Relaxed structures: BaTaSbO6

Films of BaTaSbO6 with (11-20) faces were cut to different thicknesses. Each has the bulk's composition, and bare surfaces. Indices refer to the conventional cell of the ordered crystal (P312). The in-plane lattice was held at the bulk's, and all atoms relaxed.

The (11-20) surface of BaTaSbO6 (P312), 5.4 Å film, relaxed in PBEsol (Quantum ESPRESSO):
18
Lattice="5.6715 0 0 0 9.3017 0 0 0 17.796" pbc="T T F"
O 1.182 3.491 6.706
O 1.134 8.815 6.693
Ba 5.241 1.582 6.936
O 3.038 6.202 6.987
Sb 2.093 4.676 7.803
Ta 2.09 7.743 7.774
O 3.716 8.853 8.047
O 3.767 3.58 8.1
O 0.884 6.218 8.316
O 4.788 1.567 9.48
O 1.956 4.202 9.749
O 1.905 8.231 9.696
Sb 3.578 0.026 9.993
Ta 3.582 3.092 10.022
O 2.633 1.551 10.809
Ba 0.431 6.233 10.86
O 4.537 4.164 11.103
O 4.49 8.141 11.09

The (11-20) surface of BaTaSbO6 (P312), 8.1 Å film, relaxed in PBEsol (Quantum ESPRESSO):
27
Lattice="5.6715 0 0 0 9.3017 0 0 0 20.4823" pbc="T T F"
O 1.482 3.38 6.478
O 1.316 8.899 6.585
O 3.422 6.202 7.161
Sb 2.231 4.678 7.566
Ta 2.217 7.759 7.629
Ba 5.639 1.633 7.735
O 0.955 6.225 7.708
O 3.595 9.013 8.394
O 3.702 3.573 8.492
O 1.442 4.188 9.357
O 1.541 8.03 9.466
O 1.619 1.552 9.892
Sb 2.836 0.009 10.241
Ta 2.836 3.129 10.241
Ba 0 6.122 10.241
O 4.053 1.552 10.59
O 4.131 8.03 11.016
O 4.229 4.188 11.126
O 1.97 3.573 11.99
O 2.077 9.013 12.088
Ba 0.032 1.633 12.747
O 4.717 6.225 12.774
Sb 3.441 4.678 12.916
Ta 3.454 7.759 12.854
O 2.249 6.202 13.321
O 4.356 8.899 13.897
O 4.189 3.38 14.004

The (11-20) surface of BaTaSbO6 (P312), 10.7 Å film, relaxed in PBEsol (Quantum ESPRESSO):
36
Lattice="5.6715 0 0 0 9.3017 0 0 0 23.1686" pbc="T T F"
O 1.8 3.339 6.463
O 1.565 8.995 6.577
O 1.113 6.206 7.433
O 3.637 6.2 7.529
Ba 0.111 1.649 7.642
Sb 2.404 4.663 7.61
Ta 2.28 7.767 7.674
O 3.799 8.826 8.524
O 3.9 3.623 8.602
O 1.507 4.213 9.321
O 1.481 8.07 9.39
O 1.799 1.549 9.589
Ba 5.339 6.161 9.785
Sb 2.876 0.009 10.241
Ta 2.92 3.103 10.244
O 4.069 1.561 10.699
O 3.852 4.546 11.227
O 3.839 7.886 11.23
O 1.833 3.235 11.939
O 1.82 9.197 11.942
O 1.602 6.212 12.47
Sb 2.796 4.66 12.928
Ta 2.751 7.754 12.924
Ba 0.332 1.51 13.384
O 3.873 6.2 13.58
O 4.191 3.419 13.779
O 4.164 8.864 13.847
O 1.872 4.175 14.644
O 1.771 8.274 14.566
Ta 3.392 3.116 15.495
Ba 5.56 6.299 15.526
Sb 3.267 0.012 15.558
O 2.034 1.549 15.64
O 4.558 1.555 15.736
O 4.107 4.344 16.592
O 3.871 7.99 16.706
